Relaxed structures: Pt4S2Se3Te3

Sheets with different numbers of (100) layers were taken from layered Pt4S2Se3Te3, stacked as in the bulk. Indices refer to the conventional cell of the ordered crystal (Cm). Each sheet stands free in vacuum, and its atoms and in-plane lattice relaxed.

Pt4S2Se3Te3 (Cm), relaxed in rVV10:
{"group": "Cm", "cell": {"a": 21.885, "b": 3.898, "c": 6.73, "beta": 107.48}, "sites": [["Pt", "2a", 0.0008, 0.5, 0.4938], ["Pt", "2a", 0.2466, 0, 0.2568], ["Pt", "2a", 0.2472, 0.5, 0.7397], ["Pt", "2a", 0.4987, 0.5, 0.0022], ["S", "2a", 0.1896, 0.5, 0.3612], ["S", "2a", 0.4448, 0, 0.1152], ["Se", "2a", 0.0587, 0.5, 0.8907], ["Se", "2a", 0.0639, 0, 0.3927], ["Se", "2a", 0.4385, 0.5, 0.6007], ["Te", "2a", 0.1755, 0, 0.844], ["Te", "2a", 0.3138, 0.5, 0.1458], ["Te", "2a", 0.3218, 0, 0.6572]]}

A sheet of Pt4S2Se3Te3 (Cm), 1 layer, relaxed in r2SCAN+D3(BJ):
12
Lattice="3.7683 0 0 0 6.5118 0 0 0 21.0038" pbc="T T F"
Se 0 2.186 6.375
S 1.884 5.395 6.517
Pt 1.884 3.271 7.687
Pt 0 6.48 7.653
Se 1.884 1.065 8.885
Se 0 4.339 8.976
Te 0 2.154 11.571
S 1.884 5.386 11.862
Pt 0 6.428 13.045
Pt 1.884 3.288 13.061
Te 1.884 1.068 14.448
Te 0 4.296 14.646

A sheet of Pt4S2Se3Te3 (Cm), 1 layer, relaxed in rVV10:
12
Lattice="3.8467 0 0 0 6.6455 0 0 0 21.0038" pbc="T T F"
Se 0 2.241 6.374
S 1.923 5.512 6.527
Pt 1.923 3.349 7.715
Pt 0 6.619 7.681
Se 1.923 1.096 8.935
Se 0 4.435 9.036
Te 0 2.192 11.513
S 1.923 5.487 11.81
Pt 1.923 3.35 13.029
Pt 0 6.549 13.01
Te 1.923 1.081 14.445
Te 0 4.376 14.651

A sheet of Pt4S2Se3Te3 (Cm), 2 layers, relaxed in r2SCAN+D3(BJ):
24
Lattice="3.7907 0 0 0 6.5429 0 0 0 31.4427" pbc="T T F"
Se 0 2.219 6.421
S 1.896 5.442 6.564
Pt 1.896 3.308 7.724
Pt 0 6.531 7.691
Se 1.896 1.092 8.91
Se 0 4.379 9.001
Te 0 2.155 11.441
S 1.896 5.413 11.734
Pt 1.896 3.297 12.918
Pt 0 6.456 12.913
Te 1.896 1.07 14.293
Te 0 4.309 14.465
Se 1.895 5.4 16.981
S 0 2.07 17.114
Pt 1.895 3.158 18.225
Pt 0 6.489 18.271
Se 0 4.263 19.463
Se 1.895 1.015 19.567
Te 1.895 5.347 21.981
S 3.79 2.047 22.271
Pt 1.895 3.092 23.438
Pt 3.79 6.484 23.457
Te 3.79 4.249 24.839
Te 1.895 0.951 25.035

A sheet of Pt4S2Se3Te3 (Cm), 2 layers, relaxed in rVV10:
24
Lattice="3.8709 0 0 0 6.689 0 0 0 31.4427" pbc="T T F"
Se 0 2.258 6.366
S 1.935 5.55 6.522
Pt 1.935 3.374 7.696
Pt 0 6.664 7.662
Se 1.935 1.107 8.902
Se 0 4.466 9.004
Te 0 2.19 11.409
S 1.935 5.515 11.706
Pt 1.935 3.358 12.916
Pt 0 6.584 12.906
Te 1.935 1.079 14.32
Te 0 4.396 14.491
Se 1.935 5.533 16.955
S 0 2.131 17.091
Pt 1.935 3.242 18.227
Pt 0 6.653 18.271
Se 0 4.377 19.49
Se 1.936 1.051 19.603
Te 1.936 5.477 21.981
S 0 2.098 22.273
Pt 1.936 3.167 23.46
Pt 0 6.641 23.484
Te 0 4.354 24.889
Te 1.936 0.984 25.094
